Monoclinic Hf2VSe4Te2 from first principles

Hf2VSe4Te2 was built from Hf2TiSe4Te2 (C2/m; itself made from HfSe2 by substitution) by replacing Ti by V.

r2SCAN+D3(BJ): meta-GGA DFT (VASP), gave the structure
rev-vdW-DF2: plane-wave DFT (Quantum ESPRESSO), relaxed for itself

Computing times, on virtual CPUs of a shared Intel Xeon server
Method | k-points | One run
r2SCAN+D3(BJ) (VASP) | 8×8×4 | not given
r2SCAN+D3(BJ) (GPAW) | 8×8×4 | 12 min on 8 CPUs
rev-vdW-DF2 (Quantum ESPRESSO) | 8×8×4 | not given
r2SCAN-L (VASP) | 8×8×4 | not given
One run is the wall time to compute the 9-atom cell from scratch, at fixed geometry with those k-points, plus any analysis of its bands, orbitals and charges, which differs between methods.

The density of states is a broadened average over interpolated bands, and can be 20% or more from the value at the Fermi level itself.

data_Hf2VSe4Te2
_symmetry_space_group_name_H-M 'C2/m'
_symmetry_Int_Tables_number 12
_cell_length_a 14.68
_cell_length_b 3.671
_cell_length_c 8.885
_cell_angle_alpha 90
_cell_angle_beta 108.41
_cell_angle_gamma 90
loop_
_atom_site_label
_atom_site_fract_x
_atom_site_fract_y
_atom_site_fract_z
V1 0 0 0
Se1 0.1816 0 0.1225
Se2 0.4726 0 0.1784
Te1 0.1346 0 0.5501
Hf1 0.6574 0 0.3156

Method | Formation energy (eV/atom) | Volume per atom (Å³) | Density of states at E_F (states/eV per atom)
r2SCAN+D3(BJ) | −1.048 | 25.24 | 0.66
rev-vdW-DF2 | −0.908 | 24.94 | 0.70

It has no band gap in r2SCAN+D3(BJ), and the states at the Fermi level are mainly V d. The hybrid HSE06+D3(BJ) in the program VASP has no result, as it failed a test of convergence.